Relaxed structures: Sc2BiAlO6

A uniaxial stress strained Sc2BiAlO6 along [0001]. Positive strain is tensile. Indices refer to the conventional cell of the ordered crystal (R3). The atoms and the rest of the lattice relaxed, so that the only stress is the imposed one.

Sc2BiAlO6 (R3), relaxed in PBEsol (Quantum ESPRESSO):
{"group": "R3", "cell": {"a": 5.338, "c": 14.318}, "sites": [["Al", "3a", 0, 0, 0.981], ["Bi", "3a", 0, 0, 0.5058], ["O", "9b", 0.0072, 0.658, 0.7099], ["O", "9b", 0.0376, 0.4189, 0.555], ["Sc", "3a", 0, 0, 0.2884], ["Sc", "3a", 0, 0, 0.7734]]}

Sc2BiAlO6 (R3), -2% uniaxial strain along [0001], relaxed in PBEsol (Quantum ESPRESSO):
{"group": "R3", "cell": {"a": 5.367, "c": 14.032}, "sites": [["Al", "3a", 0, 0, 0.0182], ["Bi", "3a", 0, 0, 0.4934], ["O", "9b", 0.0166, 0.6777, 0.6228], ["O", "9b", 0.0868, 0.372, 0.7788], ["Sc", "3a", 0, 0, 0.2268], ["Sc", "3a", 0, 0, 0.7134]]}

Sc2BiAlO6 (R3), -1% uniaxial strain along [0001], relaxed in PBEsol (Quantum ESPRESSO):
{"group": "R3", "cell": {"a": 5.352, "c": 14.175}, "sites": [["Al", "3a", 0, 0, 0.9814], ["Bi", "3a", 0, 0, 0.5061], ["O", "9b", 0.0064, 0.6568, 0.7102], ["O", "9b", 0.0381, 0.4196, 0.5548], ["Sc", "3a", 0, 0, 0.2875], ["Sc", "3a", 0, 0, 0.7733]]}

Sc2BiAlO6 (R3), +1% uniaxial strain along [0001], relaxed in PBEsol (Quantum ESPRESSO):
{"group": "R3", "cell": {"a": 5.324, "c": 14.461}, "sites": [["Al", "3a", 0, 0, 0.0194], ["Bi", "3a", 0, 0, 0.4945], ["O", "9b", 0.0156, 0.6742, 0.6238], ["O", "9b", 0.0848, 0.3704, 0.7781], ["Sc", "3a", 0, 0, 0.2267], ["Sc", "3a", 0, 0, 0.7107]]}

Sc2BiAlO6 (R3), +2% uniaxial strain along [0001], relaxed in PBEsol (Quantum ESPRESSO):
{"group": "R3", "cell": {"a": 5.31, "c": 14.604}, "sites": [["Al", "3a", 0, 0, 0.0199], ["Bi", "3a", 0, 0, 0.4948], ["O", "9b", 0.0152, 0.673, 0.6241], ["O", "9b", 0.0839, 0.3699, 0.7777], ["Sc", "3a", 0, 0, 0.2268], ["Sc", "3a", 0, 0, 0.7099]]}

Sc2BiAlO6 (R3), +2% uniaxial strain along [0001], other dimensions held, relaxed in PBEsol (Quantum ESPRESSO):
{"group": "R3", "cell": {"a": 5.338, "c": 14.604}, "sites": [["Al", "3a", 0, 0, 0.0198], ["Bi", "3a", 0, 0, 0.4948], ["O", "9b", 0.0148, 0.6732, 0.6241], ["O", "9b", 0.0834, 0.3705, 0.7776], ["Sc", "3a", 0, 0, 0.2268], ["Sc", "3a", 0, 0, 0.7104]]}
